Relaxed structures: Mg2PdGa8

One point defect at a time was put into Mg2PdGa8: Mg vacancy; Ga vacancy (site 1 of 3); Ga vacancy (site 3 of 3). The perfect cell has 33 atoms. Its lattice was held, and the atoms relaxed.

Mg2PdGa8 (P4/mmm), relaxed in r2SCAN:
{"group": "P4/mmm", "cell": {"a": 4.183, "c": 11.106}, "sites": [["Ga", "2e", 0, 0.5, 0.5], ["Ga", "2h", 0.5, 0.5, 0.3049], ["Ga", "4i", 0, 0.5, 0.1339], ["Mg", "2g", 0, 0, 0.3184], ["Pd", "1a", 0, 0, 0]]}

Mg2PdGa8 (P4/mmm), relaxed in PBEsol:
{"group": "P4/mmm", "cell": {"a": 4.179, "c": 11.086}, "sites": [["Ga", "2e", 0, 0.5, 0.5], ["Ga", "2h", 0.5, 0.5, 0.3063], ["Ga", "4i", 0, 0.5, 0.133], ["Mg", "2g", 0, 0, 0.3171], ["Pd", "1a", 0, 0, 0]]}

A neutral Mg vacancy in Mg2PdGa8 (P4/mmm), 33-atom cell, relaxed in r2SCAN:
{"group": "Cmm2", "cell": {"a": 5.915, "b": 17.745, "c": 11.106}, "sites": [["Ga", "2b", 0, 0.5, 0.308], ["Ga", "2b", 0, 0.5, 0.6931], ["Ga", "4c", 0.25, 0.25, 0.1375], ["Ga", "4c", 0.25, 0.25, 0.5], ["Ga", "4c", 0.25, 0.25, 0.8721], ["Ga", "4e", 0, 0.1621, 0.3069], ["Ga", "4e", 0, 0.1702, 0.6989], ["Ga", "8f", 0.2357, 0.079, 0.4857], ["Ga", "8f", 0.2389, 0.0785, 0.1419], ["Ga", "8f", 0.2435, 0.4144, 0.8663], ["Mg", "2a", 0, 0, 0.6837], ["Mg", "4e", 0, 0.3324, 0.3169], ["Mg", "4e", 0, 0.3383, 0.6701], ["Pd", "2a", 0, 0, 0.9919], ["Pd", "4e", 0, 0.3364, 0.0122]]}

A neutral Mg vacancy in Mg2PdGa8 (P4/mmm), 33-atom cell, relaxed in PBEsol:
{"group": "Cmm2", "cell": {"a": 5.91, "b": 17.729, "c": 11.086}, "sites": [["Ga", "2b", 0, 0.5, 0.3086], ["Ga", "2b", 0, 0.5, 0.6897], ["Ga", "4c", 0.25, 0.25, 0.1369], ["Ga", "4c", 0.25, 0.25, 0.4988], ["Ga", "4c", 0.25, 0.25, 0.8729], ["Ga", "4e", 0, 0.162, 0.3084], ["Ga", "4e", 0, 0.1695, 0.6954], ["Ga", "8f", 0.2374, 0.0792, 0.4875], ["Ga", "8f", 0.2388, 0.0786, 0.1406], ["Ga", "8f", 0.2431, 0.4144, 0.8672], ["Mg", "2a", 0, 0, 0.6858], ["Mg", "4e", 0, 0.3328, 0.3154], ["Mg", "4e", 0, 0.3371, 0.6728], ["Pd", "2a", 0, 0, 0.991], ["Pd", "4e", 0, 0.3363, 0.0123]]}

A neutral Ga vacancy (site 1 of 3) in Mg2PdGa8 (P4/mmm), 33-atom cell, relaxed in r2SCAN:
{"group": "P2/m", "cell": {"a": 5.915, "b": 11.106, "c": 9.353, "beta": 108.43}, "sites": [["Ga", "1e", 0.5, 0.5, 0], ["Ga", "2i", 0, 0.1489, 0], ["Ga", "2j", 0.5, 0.1396, 0], ["Ga", "2l", 0.5, 0.2836, 0.5], ["Ga", "2n", 0.0514, 0.5, 0.7271], ["Ga", "2n", 0.3059, 0.5, 0.5353], ["Ga", "4o", 0.1631, 0.1324, 0.3235], ["Ga", "4o", 0.1859, 0.2954, 0.8434], ["Ga", "4o", 0.3437, 0.1316, 0.6776], ["Mg", "2k", 0, 0.2998, 0.5], ["Mg", "4o", 0.3105, 0.3588, 0.186], ["Pd", "1c", 0, 0, 0.5], ["Pd", "2m", 0.3212, 0, 0.1543]]}

A neutral Ga vacancy (site 1 of 3) in Mg2PdGa8 (P4/mmm), 33-atom cell, relaxed in PBEsol:
{"group": "P2/m", "cell": {"a": 5.91, "b": 11.086, "c": 9.344, "beta": 108.43}, "sites": [["Ga", "1b", 0, 0.5, 0], ["Ga", "2i", 0, 0.1342, 0], ["Ga", "2j", 0.5, 0.1433, 0], ["Ga", "2l", 0.5, 0.292, 0.5], ["Ga", "2n", 0.2163, 0.5, 0.7236], ["Ga", "2n", 0.2623, 0.5, 0.4014], ["Ga", "4o", 0.1479, 0.2976, 0.8418], ["Ga", "4o", 0.1678, 0.1325, 0.3275], ["Ga", "4o", 0.3345, 0.1343, 0.671], ["Mg", "2k", 0, 0.3144, 0.5], ["Mg", "4o", 0.3712, 0.3484, 0.1716], ["Pd", "1c", 0, 0, 0.5], ["Pd", "2m", 0.3373, 0, 0.1611]]}

A neutral Ga vacancy (site 3 of 3) in Mg2PdGa8 (P4/mmm), 33-atom cell, relaxed in r2SCAN:
32
Lattice="4.1826 4.1826 0 -8.3652 4.1826 0 0 0 11.1058" pbc="T T T"
Pd -8.336 4.188 0.198
Pd -0.029 4.177 0.198
Ga -2.201 4.006 1.444
Ga -6.164 4.359 1.444
Ga -4.3 2.181 1.491
Ga 2.091 4.183 1.532
Ga -4.066 6.184 1.491
Mg 0.073 0.122 3.254
Mg -0.073 4.061 3.254
Ga -2.091 6.274 3.345
Ga -2.146 2.054 3.362
Ga -6.219 6.311 3.362
Mg -4.183 4.183 3.694
Ga 0 2.091 5.304
Ga 2.091 4.183 5.402
Ga -6.366 3.804 5.523
Ga -1.999 4.562 5.523
Ga -3.824 2.085 5.617
Ga -4.541 6.28 5.617
Mg 0 0.187 7.485
Mg 0 3.995 7.485
Mg -4.183 4.183 7.628
Ga -2.091 6.274 7.764
Ga -2.153 2.027 7.878
Ga 2.153 2.156 7.878
Ga -6.368 4.203 9.616
Ga -1.997 4.162 9.616
Ga -0.043 6.15 9.638
Ga -4.14 6.398 9.638
Ga 2.091 4.183 9.763
Ga 0 2.091 9.851
Pd -4.183 4.183 10.919

A neutral Ga vacancy (site 3 of 3) in Mg2PdGa8 (P4/mmm), 33-atom cell, relaxed in PBEsol:
32
Lattice="4.1787 4.1787 0 -8.3573 4.1787 0 0 0 11.0859" pbc="T T T"
Pd -8.321 4.175 0.237
Pd -0.036 4.182 0.237
Ga -2.231 3.975 1.416
Ga -6.127 4.383 1.416
Ga -4.375 2.199 1.467
Ga 2.089 4.179 1.53
Ga -3.982 6.158 1.467
Mg 0.086 0.192 3.226
Mg -0.086 3.987 3.226
Ga -2.209 2.029 3.408
Ga -6.148 6.328 3.408
Ga -2.089 6.268 3.492
Mg -4.179 4.179 3.635
Ga 0 2.089 5.404
Ga 2.089 4.179 5.416
Ga -6.321 4.156 5.541
Ga -2.037 4.201 5.541
Ga 0.057 6.195 5.543
Ga -4.236 6.341 5.543
Mg -0.06 0.105 7.541
Mg 0.06 4.073 7.541
Mg -4.179 4.179 7.645
Ga -2.089 6.268 7.631
Ga -2.101 2.069 7.754
Ga 2.101 2.109 7.754
Ga -6.391 4.187 9.591
Ga -1.966 4.171 9.591
Ga -0.009 6.13 9.616
Ga -4.17 6.406 9.616
Ga 2.089 4.179 9.776
Ga 0 2.089 9.872
Pd -4.179 4.179 10.817
